Relaxed structures: CdO

The amount of Te in CdO was varied, by putting it in place of one Cd atom in cells of 32, 16 and 8 atoms. In each cell the atoms and the lattice relaxed.

Te substituting for Cd in CdO (Fm-3m), 6.25% Te, relaxed in r2SCAN (VASP):
{"group": "R3m", "cell": {"a": 13.527, "c": 8.25}, "sites": [["Cd", "9b", 0.0834, 0.1669, 0.6692], ["Cd", "9b", 0.1673, 0.3346, 0.3363], ["Cd", "9b", 0.1704, 0.0852, 0.3435], ["Cd", "18c", 0.0803, 0.4117, 0.6655], ["O", "3a", 0, 0, 0.5035], ["O", "9b", 0.0001, 0.5, 0.5031], ["O", "9b", 0.0699, 0.1398, 0.1483], ["O", "9b", 0.1746, 0.0873, 0.8347], ["O", "18c", 0.0842, 0.4162, 0.1646], ["Te", "3a", 0, 0, 0.0101]]}

Te substituting for Cd in CdO (Fm-3m), 6.25% Te, relaxed in PBEsol (VASP):
{"group": "R3m", "cell": {"a": 13.458, "c": 8.213}, "sites": [["Cd", "9b", 0.0838, 0.1675, 0.6676], ["Cd", "9b", 0.1676, 0.3352, 0.3365], ["Cd", "9b", 0.1697, 0.0848, 0.3418], ["Cd", "18c", 0.0803, 0.4123, 0.6666], ["O", "3a", 0, 0, 0.5034], ["O", "9b", 0.0002, 0.5001, 0.5027], ["O", "9b", 0.0713, 0.1426, 0.1492], ["O", "9b", 0.1718, 0.0859, 0.8362], ["O", "18c", 0.0841, 0.4163, 0.1648], ["Te", "3a", 0, 0, 0.0052]]}

Te substituting for Cd in CdO (Fm-3m), 12.5% Te, relaxed in r2SCAN (VASP):
{"group": "R3m", "cell": {"a": 6.892, "c": 16.314}, "sites": [["Cd", "3a", 0, 0, 0.4993], ["Cd", "9b", 0.0009, 0.5005, 0.0063], ["Cd", "9b", 0.0052, 0.5026, 0.5094], ["O", "3a", 0, 0, 0.2525], ["O", "3a", 0, 0, 0.7591], ["O", "9b", 0.0219, 0.511, 0.252], ["O", "9b", 0.0643, 0.5321, 0.742], ["Te", "3a", 0, 0, 0.0062]]}

Te substituting for Cd in CdO (Fm-3m), 12.5% Te, relaxed in PBEsol (VASP):
{"group": "R3m", "cell": {"a": 6.834, "c": 16.328}, "sites": [["Cd", "3a", 0, 0, 0.5016], ["Cd", "9b", 0.0009, 0.5005, 0.0066], ["Cd", "9b", 0.0032, 0.5016, 0.5082], ["O", "3a", 0, 0, 0.2538], ["O", "3a", 0, 0, 0.7581], ["O", "9b", 0.0171, 0.5085, 0.2525], ["O", "9b", 0.0571, 0.5285, 0.7424], ["Te", "3a", 0, 0, 0.0037]]}

Te substituting for Cd in CdO (Fm-3m), 25% Te, relaxed in r2SCAN (VASP):
{"group": "R3m", "cell": {"a": 6.895, "c": 8.475}, "sites": [["Cd", "9b", 0.0001, 0.5001, 0.9859], ["O", "3a", 0, 0, 0.4852], ["O", "9b", 0.0589, 0.5295, 0.5144], ["Te", "3a", 0, 0, 0.9906]]}

Te substituting for Cd in CdO (Fm-3m), 25% Te, relaxed in PBEsol (VASP):
{"group": "R3m", "cell": {"a": 6.836, "c": 8.392}, "sites": [["Cd", "9b", 0.1667, 0.3333, 0.3196], ["O", "3a", 0, 0, 0.4862], ["O", "9b", 0.0508, 0.5254, 0.512], ["Te", "3a", 0, 0, 0.9955]]}

Te substituting for Cd in CdO (Fm-3m), 25% Te, relaxed in r2SCAN+rVV10 (VASP):
{"group": "R3m", "cell": {"a": 6.852, "c": 8.418}, "sites": [["Cd", "9b", 0.1668, 0.3336, 0.3192], ["O", "3a", 0, 0, 0.4853], ["O", "9b", 0.0563, 0.5282, 0.5133], ["Te", "3a", 0, 0, 0.9938]]}
